Relaxed structures: CuInO2

In CuInO2, every In atom was replaced by Al, Sc or Ga. Each began in the structure of CuInO2, and the atoms and the lattice relaxed within its symmetry.

CuScO2 (P63/mmc), relaxed in LDA (Quantum ESPRESSO):
{"group": "P6_3/mmc", "cell": {"a": 3.165, "c": 11.196}, "sites": [["Cu", "2c", "1/3", "2/3", 0.25], ["O", "4f", "1/3", "2/3", 0.0898], ["Sc", "2a", 0, 0, 0]]}

CuScO2 (P63/mmc), held on the lattice of CuInO2, relaxed in LDA (Quantum ESPRESSO):
{"group": "P6_3/mmc", "cell": {"a": 3.26, "c": 11.401}, "sites": [["Cu", "2c", "1/3", "2/3", 0.25], ["O", "4f", "1/3", "2/3", 0.0892], ["Sc", "2a", 0, 0, 0]]}
